Relaxed structures from a DFT study of O on Se's site in InSe (R3m)

They can include metastable forms and reference structures, such as a clean host or a free molecule. Learned potentials proposed many of the starting structures, and made any amorphous part.

A periodic cell (In24OSe23, charge -2), relaxed in DD-RSH-CAM:
48
Lattice="-8.0384 2.3205 -8.4174 -2.0096 -8.1217 -8.4174 -10.048 1.1602 8.4174" pbc="T T T"
In -10.06 -5.81 -14.038
Se -10.022 -3.483 -12.807
Se -6.059 -5.824 -9.707
Se -12.066 -2.327 -9.717
Se -8.068 -2.335 -9.703
Se -10.085 -5.807 -9.634
In -16.042 -4.657 -8.459
In -6.076 -1.16 -8.454
In -4.053 -4.679 -8.445
In -10.076 -1.184 -8.445
In -8.061 -4.658 -8.349
In -12.12 -4.642 -8.324
In -16.039 -4.668 -5.654
In -14.01 -1.152 -5.655
In -4.046 -4.677 -5.634
In -10.081 -1.194 -5.638
In -6.07 -1.176 -5.644
In -11.793 -4.793 -5.472
In -8.278 -4.798 -5.516
O -10.02 -5.776 -4.9
Se -14.061 -5.839 -4.39
Se -6.055 -5.825 -4.384
Se -12.049 -2.366 -4.374
Se -8.068 -2.358 -4.405
Se -16.059 -2.325 -4.439
Se -4.031 -2.333 -4.423
Se -10.073 1.144 -4.397
Se -14.121 1.174 -4.4
Se -6.031 1.16 -4.387
Se -8.064 -4.658 -1.31
Se -12.052 -4.648 -1.277
Se -14.113 -1.186 -1.273
Se -10.074 -1.153 -1.335
Se -6.047 -1.164 -1.29
Se -2.019 -1.167 -1.259
Se -16.087 2.34 -1.281
Se -12.07 2.291 -1.332
In -12.073 -0.012 -0.06
In -6.038 -3.491 -0.042
In -10.038 -3.441 -0.043
In -4.053 -0.013 -0.025
In -0.011 0 -0.009
In -8.075 -0.031 0.082
In -10.031 -3.434 2.762
In -12.049 -0.009 2.752
In -4.072 -0.017 2.783
In -8.036 0.319 2.929
Se -10.044 -1.133 4.032

A periodic cell (In24OSe23, charge -1, net moment 1 μB), relaxed in DD-RSH-CAM:
48
Lattice="-8.0384 2.3205 -8.4174 -2.0096 -8.1217 -8.4174 -10.048 1.1602 8.4174" pbc="T T T"
In -10.049 -5.804 -14.029
Se -10.049 -3.467 -12.802
Se -10.072 -5.808 -9.729
Se -6.051 -5.826 -9.698
Se -12.079 -2.335 -9.69
Se -8.066 -2.331 -9.695
In -16.064 -4.652 -8.425
In -12.067 -4.665 -8.391
In -8.076 -4.668 -8.412
In -4.053 -4.662 -8.436
In -10.075 -1.175 -8.438
In -6.064 -1.169 -8.441
In -11.815 -4.767 -5.564
In -8.279 -4.788 -5.595
In -16.025 -4.667 -5.62
In -4.077 -4.669 -5.626
In -14.044 -1.161 -5.612
In -10.07 -1.183 -5.633
In -6.072 -1.196 -5.631
O -10.043 -5.795 -5.036
Se -13.993 -5.823 -4.388
Se -6.112 -5.814 -4.387
Se -12.037 -2.382 -4.378
Se -8.082 -2.398 -4.404
Se -16.08 -2.332 -4.389
Se -4.032 -2.336 -4.395
Se -10.062 1.147 -4.383
Se -6.019 1.143 -4.381
Se -14.117 1.199 -4.397
Se -8.061 -4.655 -1.274
Se -12.061 -4.649 -1.258
Se -14.097 -1.174 -1.271
Se -10.063 -1.167 -1.292
Se -6.058 -1.172 -1.268
Se -2.016 -1.164 -1.262
Se -16.084 2.331 -1.262
Se -12.073 2.305 -1.289
In -10.051 -3.465 -0.009
In -6.044 -3.492 -0.004
In -12.071 -0.012 -0.032
In -8.067 0.014 0.022
In -4.046 -0.019 -0.019
In -0.011 -0.005 0.002
In -10.037 -3.428 2.795
In -12.057 -0.01 2.775
In -4.05 -0.011 2.787
In -8.031 0.278 2.848
Se -10.015 -1.095 4.035
